Relaxed structures: SnZnSe2

Sheets with different numbers of (0001) layers were taken from layered SnZnSe2, stacked as in the bulk. Indices refer to the conventional cell of the ordered crystal (R3m). Each sheet stands free in vacuum, and its atoms and in-plane lattice relaxed.

A sheet of SnZnSe2 (R3m), 2 layers, relaxed in PBE+D3(BJ) (GPAW):
8
Lattice="3.9933 0 0 -1.9966 3.4583 0 0 0 25.746" pbc="T T F"
Se 1.997 1.153 6.484
Sn 0 0 7.967
Zn 0 0 10.758
Se 1.997 1.153 11.36
Se 0 2.306 14.342
Sn 1.997 1.153 15.826
Zn 1.997 1.153 18.627
Se 0 2.306 19.227

A sheet of SnZnSe2 (R3m), 3 layers, relaxed in PBE+D3(BJ) (GPAW):
12
Lattice="3.9911 0 0 -1.9956 3.4564 0 0 0 33.5769" pbc="T T F"
Se 1.996 1.152 6.491
Sn 0 0 7.971
Zn 0 0 10.756
Se 1.996 1.152 11.374
Se 0 2.304 14.34
Sn 1.996 1.152 15.816
Zn 1.996 1.152 18.594
Se 0 2.304 19.211
Se 0 0 22.169
Sn 0 2.304 23.651
Zn 0 2.304 26.447
Se 0 0 27.051
